Crystal record: TiNbCo5Al (Pmm2)

The starting structure is that of TiCo3 (Pm-3m), with 1/6 of the Co replaced by Al and 1/2 of the Ti replaced by Nb in one ordered arrangement.

How was it computed?
Structure relaxed by r2SCAN in our DFT code. Relaxed separately: the hybrid HSE06 (our DFT code) and PBEsol (VASP).

Computing times, on virtual CPUs of a shared AMD EPYC server
Method | k-points | One run
r2SCAN (our DFT code) | 10×11×5 | 2.9 min on 1 CPU
r2SCAN (VASP) | 10×11×5 | not given
PBEsol (VASP) | 10×11×5 | not given
rSCAN (VASP) | 10×11×5 | not given
MS1 (VASP) | 10×11×5 | not given
HSE06 (our DFT code) | 8×9×4 | 1.7 min on 6 CPUs
PBEsol+DMFT (w2dynamics) | 10×10×6 | not given
One run is the wall time to compute the 8-atom cell from scratch, at fixed geometry with those k-points, plus any analysis of its bands, orbitals and charges, which differs between methods. DMFT's k-points and times are for primitive cells, which can have fewer atoms, and one run covers its bands and all the iterations of its loop.

The properties listed below are for a state with no moment on Co. HSE06 tends to make a metal's bands too wide and its moments too large, so a GGA is often nearer to measurement. The density of states is a broadened average over interpolated bands, and can be 20% or more from the value at the Fermi level itself.

Where are the atoms?
The crystal is orthorhombic (Pmm2). Its primitive cell in JSON:
{"lattice_angstrom": [[3.7175, 0.0, 0.0], [0.0, 3.4136, 0.0], [0.0, 0.0, 7.531]], "species": ["Al", "Ti", "Co", "Co", "Co", "Co", "Co", "Nb"], "fractional": [[0.5, 0.0, 0.2553], [0.0, 0.0, 0.5192], [0.0, 0.5, 0.2504], [0.5, 0.5, 0.9927], [0.5, 0.0, 0.7481], [0.0, 0.5, 0.7464], [0.5, 0.5, 0.5067], [0.0, 0.0, 0.9812]]}

What does the calculation predict?
Property | Method and value
Formation energy (eV/atom) | r2SCAN gives −0.177, HSE06 gives 0.062, PBEsol gives −0.351
Volume per atom (Å³) | r2SCAN gives 11.95, HSE06 gives 11.77, PBEsol gives 11.78
Density of states at E_F (states/eV per atom) | r2SCAN gives 0.73, HSE06 gives 0.33, PBEsol gives 0.82

It has no band gap in r2SCAN, and the states at the Fermi level are mainly Co d. It has none in HSE06 either. Dynamical mean-field theory (PBEsol+DMFT in w2dynamics; U = 7.3 eV and J = 0.88 eV on Co d; U = 3 eV and J = 0.48 eV on Nb d; U = 3.7 eV and J = 0.57 eV on Ti d) describes the paramagnet at 600 K. Such results depend on U and J. The paramagnet is a Fermi liquid. It has a mass enhancement of 1.5 and no large unscreened d moment.

What is known of its stability?
At 0 K, the machine-learned potential PET-OMat-S finds no imaginary vibration in a supercell of 64 atoms.